Relaxed structures: PtCu8

One point defect at a time was put into PtCu8: Cu vacancy (next to 10 Cu and 2 Pt); Cu vacancy (next to 11 Cu and 1 Pt); C interstitial. The perfect cell has 27 atoms. Its lattice was held, and the atoms relaxed.

A neutral Cu vacancy (next to 10 Cu and 2 Pt) in PtCu8 (I4/mmm), 27-atom cell, relaxed in r2SCAN (VASP):
{"group": "Fmm2", "cell": {"a": 10.861, "b": 10.958, "c": 10.861}, "sites": [["Cu", "4a", 0, 0, 0.3297], ["Cu", "8c", 0, 0.167, 0.8291], ["Cu", "8c", 0, 0.1674, 0.17], ["Cu", "8d", 0.1663, 0, 0.8292], ["Cu", "8d", 0.169, 0, 0.1686], ["Cu", "8d", 0.1706, 0, 0.5009], ["Cu", "16e", 0.1678, 0.1656, 0.6686], ["Cu", "16e", 0.1688, 0.1663, 0.3315], ["Cu", "16e", 0.1698, 0.1673, 0.9998], ["Pt", "4a", 0, 0, 0.9991], ["Pt", "8c", 0, 0.163, 0.5027]]}

A neutral Cu vacancy (next to 10 Cu and 2 Pt) in PtCu8 (I4/mmm), 27-atom cell, relaxed in PBEsol (VASP):
{"group": "Fmm2", "cell": {"a": 10.82, "b": 10.901, "c": 10.82}, "sites": [["Cu", "4a", 0, 0, 0.33], ["Cu", "8c", 0, 0.1669, 0.8292], ["Cu", "8c", 0, 0.1675, 0.1697], ["Cu", "8d", 0.166, 0, 0.8292], ["Cu", "8d", 0.1688, 0, 0.1686], ["Cu", "8d", 0.1706, 0, 0.5011], ["Cu", "16e", 0.1678, 0.1655, 0.6684], ["Cu", "16e", 0.1687, 0.1662, 0.3316], ["Cu", "16e", 0.1695, 0.1673, 0.9998], ["Pt", "4a", 0, 0, 0.9993], ["Pt", "8c", 0, 0.1629, 0.5027]]}

A neutral Cu vacancy (next to 11 Cu and 1 Pt) in PtCu8 (I4/mmm), 27-atom cell, relaxed in r2SCAN (VASP):
{"group": "Imm2", "cell": {"a": 7.68, "b": 10.958, "c": 7.68}, "sites": [["Cu", "2a", 0, 0, 0.3372], ["Cu", "4c", 0.1636, 0.5, 0.499], ["Cu", "4c", 0.1713, 0.5, 0.8298], ["Cu", "4c", 0.1754, 0.5, 0.1714], ["Cu", "4d", 0, 0.3327, 0.6627], ["Cu", "4d", 0, 0.333, 0.3379], ["Cu", "8e", 0.1614, 0.165, 0.5015], ["Cu", "8e", 0.1692, 0.1667, 0.8291], ["Cu", "8e", 0.1702, 0.1664, 0.1702], ["Pt", "2a", 0, 0, 0.9934], ["Pt", "4d", 0, 0.3347, 0.0009]]}

A neutral Cu vacancy (next to 11 Cu and 1 Pt) in PtCu8 (I4/mmm), 27-atom cell, relaxed in PBEsol (VASP):
{"group": "Imm2", "cell": {"a": 7.651, "b": 10.901, "c": 7.651}, "sites": [["Cu", "2a", 0, 0, 0.3369], ["Cu", "4c", 0.1638, 0.5, 0.4991], ["Cu", "4c", 0.1712, 0.5, 0.83], ["Cu", "4c", 0.1753, 0.5, 0.1714], ["Cu", "4d", 0, 0.3328, 0.6629], ["Cu", "4d", 0, 0.333, 0.3377], ["Cu", "8e", 0.1615, 0.1648, 0.5015], ["Cu", "8e", 0.1688, 0.1667, 0.8292], ["Cu", "8e", 0.1699, 0.1665, 0.1699], ["Pt", "2a", 0, 0, 0.9934], ["Pt", "4d", 0, 0.3348, 0.001]]}

A neutral C interstitial in PtCu8 (I4/mmm), 27-atom cell, relaxed in r2SCAN (VASP):
{"group": "Fmm2", "cell": {"a": 10.861, "b": 10.958, "c": 10.861}, "sites": [["C", "4a", 0, 0, 0.8385], ["Cu", "4a", 0, 0, 0.335], ["Cu", "4a", 0, 0, 0.6664], ["Cu", "8c", 0, 0.1671, 0.1783], ["Cu", "8c", 0, 0.1746, 0.8349], ["Cu", "8d", 0.1695, 0, 0.5064], ["Cu", "8d", 0.1698, 0, 0.1767], ["Cu", "8d", 0.1777, 0, 0.8395], ["Cu", "16e", 0.1687, 0.1671, 0.3377], ["Cu", "16e", 0.1695, 0.1678, 0.6742], ["Cu", "16e", 0.1724, 0.1678, 0.0083], ["Pt", "4a", 0, 0, 0.0181], ["Pt", "8c", 0, 0.1677, 0.5054]]}

A neutral C interstitial in PtCu8 (I4/mmm), 27-atom cell, relaxed in PBEsol (VASP):
{"group": "Fmm2", "cell": {"a": 10.82, "b": 10.901, "c": 10.82}, "sites": [["C", "4a", 0, 0, 0.8384], ["Cu", "4a", 0, 0, 0.3354], ["Cu", "4a", 0, 0, 0.6665], ["Cu", "8c", 0, 0.1671, 0.1781], ["Cu", "8c", 0, 0.1744, 0.8351], ["Cu", "8d", 0.1694, 0, 0.5064], ["Cu", "8d", 0.1696, 0, 0.1766], ["Cu", "8d", 0.1773, 0, 0.8395], ["Cu", "16e", 0.1686, 0.1671, 0.3379], ["Cu", "16e", 0.1694, 0.1677, 0.6742], ["Cu", "16e", 0.1721, 0.1677, 0.0082], ["Pt", "4a", 0, 0, 0.0179], ["Pt", "8c", 0, 0.1677, 0.5054]]}
